Relaxed structures: Ga5P2Sb3

Films of Ga5P2Sb3 with (11-20) faces were cut to different thicknesses. Each has the bulk's composition, and bare surfaces. Indices refer to the conventional cell of the ordered crystal (R3m). On the cubic axes of the simpler crystal in which P and Sb aren't told apart, (11-20) is of the type {110}. The in-plane lattice was held at the bulk's, and all atoms relaxed.

The (11-20) surface of Ga5P2Sb3 (R3m), 4.1 Å film, relaxed in r2SCAN (VASP):
20
Lattice="17.1376 -0.0008 0 -1.0046 7.1174 0 0 0 15.0681" pbc="T T F"
Sb 1.909 4.191 6.048
Sb 15.944 1.124 6.079
Sb 8.921 2.639 6.09
P 11.925 5.437 6.564
P 4.88 7.005 6.574
Ga -0.362 3.397 7.161
Ga 13.681 0.425 7.253
Ga 6.645 1.987 7.264
Ga 9.812 4.809 7.289
Ga 2.775 6.348 7.31
Ga 10.314 1.25 7.779
Ga 3.278 2.789 7.758
Ga 13.178 3.984 7.815
Ga 6.143 5.546 7.804
Ga -0.865 6.956 7.907
P 12.428 1.878 8.504
P 5.382 3.446 8.495
Sb 2.411 0.633 9.02
Sb 15.441 4.683 8.989
Sb 8.419 6.198 8.978

The (11-20) surface of Ga5P2Sb3 (R3m), 4.1 Å film, relaxed in PBEsol (VASP):
20
Lattice="17.0856 0 0 -1.0012 7.0933 0 0 0 15.0681" pbc="T T F"
Sb 1.898 4.176 6.049
Sb 15.886 1.137 6.074
Sb 8.889 2.642 6.085
P 11.888 5.415 6.542
P 4.865 6.981 6.549
Ga -0.353 3.382 7.191
Ga 13.641 0.417 7.263
Ga 6.627 1.978 7.274
Ga 9.786 4.793 7.306
Ga 2.774 6.317 7.321
Ga 3.275 2.771 7.747
Ga 10.286 1.246 7.762
Ga 13.141 3.964 7.805
Ga 6.126 5.525 7.794
Ga -0.853 6.929 7.877
P 12.388 1.869 8.526
P 5.366 3.434 8.519
Sb 2.398 0.63 9.019
Sb 15.386 4.684 8.995
Sb 8.388 6.188 8.984

The (11-20) surface of Ga5P2Sb3 (R3m), 6.2 Å film, relaxed in r2SCAN (VASP):
30
Lattice="17.1376 -0.0008 0 -1.0046 7.1174 0 0 0 17.1362" pbc="T T F"
Sb 15.991 0.986 6.099
Sb 9.095 2.413 6.125
Sb 2.214 3.866 6.108
P 12.07 5.362 6.494
P 5.055 6.851 6.501
Ga -0.315 3.397 6.758
Ga 9.841 4.82 6.837
Ga 2.827 6.304 6.844
Ga 13.547 0.504 6.986
Ga 6.626 1.973 6.997
Ga 16.838 0.264 8.568
Sb 2.375 0.549 8.568
Ga 10.013 1.653 8.568
P 12.406 1.912 8.568
Ga 3.069 3.115 8.568
P 5.462 3.382 8.568
Ga 12.803 4.365 8.568
Sb 15.457 4.745 8.568
Ga 5.784 5.842 8.568
Sb 8.424 6.188 8.568
Ga 6.626 1.973 10.139
Ga 13.547 0.504 10.151
Ga 9.841 4.82 10.299
Ga 2.827 6.304 10.292
Ga -0.315 3.397 10.378
P 12.07 5.362 10.642
P 5.055 6.851 10.635
Sb 15.991 0.986 11.037
Sb 9.095 2.413 11.012
Sb 2.214 3.866 11.028

The (11-20) surface of Ga5P2Sb3 (R3m), 6.2 Å film, relaxed in PBEsol (VASP):
30
Lattice="17.0856 0 0 -1.0012 7.0933 0 0 0 17.1362" pbc="T T F"
Sb 15.938 0.984 6.1
Sb 9.073 2.393 6.126
Sb 2.211 3.837 6.115
P 12.046 5.338 6.484
P 5.047 6.818 6.493
Ga -0.312 3.384 6.784
Ga 9.818 4.797 6.856
Ga 2.819 6.272 6.866
Ga 13.503 0.502 7.002
Ga 6.612 1.96 7.01
Ga 16.769 0.297 8.568
Sb 2.358 0.558 8.568
Ga 9.974 1.663 8.568
P 12.364 1.918 8.568
Ga 3.064 3.121 8.568
P 5.452 3.378 8.568
Ga 12.748 4.365 8.568
Sb 15.4 4.75 8.568
Ga 5.754 5.83 8.568
Sb 8.393 6.173 8.568
Ga 13.503 0.502 10.135
Ga 6.612 1.96 10.126
Ga 9.818 4.797 10.28
Ga 2.819 6.272 10.27
Ga -0.312 3.384 10.352
P 5.047 6.818 10.643
P 12.046 5.338 10.652
Sb 15.938 0.984 11.036
Sb 9.073 2.393 11.01
Sb 2.211 3.837 11.021

The (11-20) surface of Ga5P2Sb3 (R3m), 8.3 Å film, relaxed in r2SCAN (VASP):
40
Lattice="17.1376 -0.0008 0 -1.0046 7.1174 0 0 0 19.2043" pbc="T T F"
Sb 15.996 0.968 6.01
Sb 9.064 2.441 6.036
Sb 2.173 3.899 5.985
P 12.049 5.356 6.583
P 5.122 6.829 6.596
Ga -0.3 3.329 6.81
Ga 2.902 6.237 6.934
Ga 9.832 4.768 6.953
Ga 13.635 0.469 7.121
Ga 6.687 1.949 7.136
Ga 17.007 0.139 8.345
Ga 10.109 1.576 8.348
Ga 3.097 3.041 8.348
Sb 2.488 0.494 8.618
P 12.46 1.862 8.62
P 5.455 3.337 8.612
Ga 12.833 4.299 8.56
Sb 15.478 4.683 8.609
Ga 5.841 5.771 8.595
Sb 8.474 6.158 8.669
Sb 8.977 2.599 10.535
Ga 13.335 0.741 10.644
Sb 15.981 1.125 10.596
Ga 6.343 2.212 10.609
Sb 1.986 4.053 10.586
P 11.957 5.421 10.585
P 4.953 6.895 10.592
Ga 16.505 3.698 10.859
Ga 9.607 5.135 10.857
Ga 2.595 6.599 10.856
Ga 13.133 4.027 12.083
Ga 6.184 5.508 12.068
Ga 10.335 1.21 12.252
Ga 3.404 2.679 12.27
Ga -0.802 6.888 12.394
P 12.551 1.798 12.621
P 5.624 3.27 12.608
Sb 2.675 0.341 13.22
Sb 15.493 4.526 13.194
Sb 8.561 6 13.169

The (11-20) surface of Ga5P2Sb3 (R3m), 8.3 Å film, relaxed in PBEsol (VASP):
40
Lattice="17.0856 0 0 -1.0012 7.0933 0 0 0 19.2043" pbc="T T F"
Sb 15.948 0.969 6.001
Sb 9.031 2.437 6.025
Sb 2.156 3.882 5.98
P 12.022 5.336 6.586
P 5.122 6.799 6.597
Ga -0.299 3.315 6.839
Ga 9.807 4.744 6.988
Ga 2.901 6.201 6.957
Ga 13.609 0.466 7.145
Ga 6.678 1.94 7.162
Ga 16.954 0.15 8.33
Ga 10.076 1.575 8.325
Ga 3.079 3.034 8.336
Sb 2.481 0.49 8.632
P 12.42 1.864 8.623
P 5.431 3.329 8.618
Ga 12.785 4.291 8.573
Sb 15.426 4.675 8.63
Ga 5.815 5.749 8.607
Sb 8.445 6.141 8.696
Sb 8.946 2.594 10.508
Ga 13.286 0.744 10.631
Sb 15.927 1.129 10.574
Ga 6.316 2.203 10.598
Sb 1.98 4.037 10.572
P 11.919 5.411 10.582
P 4.93 6.876 10.587
Ga 16.454 3.696 10.875
Ga 9.575 5.121 10.879
Ga 2.579 6.58 10.868
Ga 6.177 5.486 12.042
Ga 13.109 4.013 12.059
Ga 10.308 1.197 12.217
Ga 3.402 2.655 12.247
Ga -0.8 6.861 12.365
P 12.523 1.789 12.618
P 5.623 3.253 12.607
Sb 2.657 0.335 13.225
Sb 15.447 4.515 13.203
Sb 8.53 5.983 13.18
